Crystal record: Co3Rh2PtNi2 (Cm)

This crystal was built from Co5PtNi2 (Cm; itself made from Co by substitution) by replacing 40% of the Co by Rh in an ordered pattern.

Method
We optimised the atoms and lattice with plane-wave r2SCAN, keeping the symmetry. We then ran the hybrid HSE06 on the result. For comparison we relaxed it with PBEsol.

Computing times, on virtual CPUs of a shared AMD EPYC server
Method | k-points | One run
r2SCAN | 15×9×15 | 3.6 min on 12 CPUs
PBEsol | 15×9×15 | 3.3 min on 6 CPUs
HSE06 | 12×7×12 | 6.1 min on 16 CPUs
One run is the wall time to compute the 8-atom cell from scratch, at fixed geometry with those k-points, plus any analysis of its bands, orbitals and charges, which differs between methods.

r2SCAN tends to overstate a metal's moments. HSE06 tends to make a metal's bands too wide and its moments too large, so a GGA is often nearer to measurement. The density of states is a broadened average over interpolated bands, and can be 20% or more from the value at the Fermi level itself. Bulk Co3Rh2PtNi2 was computed with parallel spins. At its relaxed geometry under PBEsol, the lower of two antiparallel starts ends within 15 meV per magnetic atom, so the true order is left open. That test may not hold for r2SCAN, which finds much larger moments.

Properties
Property | r2SCAN | HSE06 | PBEsol
Formation energy (eV/atom) | −0.018 | n/a | 0.033
Spin moment per atom (μB) | 1.22 | 1.26 | 0.99
Volume per atom (Å³) | 12.32 | n/a | 11.98
Density of states within 0.4 eV of E_F (states/eV per atom) | 0.94 | 0.40 | 1.32

It has no band gap in r2SCAN, and the states at the Fermi level are mainly Co d, Ni d and Rh d. It has none in HSE06 either.

Stability
At 0 K, the machine-learned potential PET-OMat-S finds no imaginary vibration in a supercell of 64 atoms. Its r2SCAN energy of mixing from Co5PtNi2 and Rh5PtNi2 in the Cm structure is −10 meV/atom.

Structure
Monoclinic, Cm (No. 8), with a = 16.902 Å, b = 2.653 Å, c = 4.397 Å, β = 92.0°
Co 2a (0.0055, 0, 0.998), 2a (0.6241, 0, 0.872), 2a (0.2413, 0, 0.745)
Rh 2a (0.5045, 0, 0.496), 2a (0.7478, 0, 0.234)
Ni 2a (0.1259, 0, 0.368), 2a (0.3789, 0, 0.140)
Pt 2a (0.8720, 0, 0.647)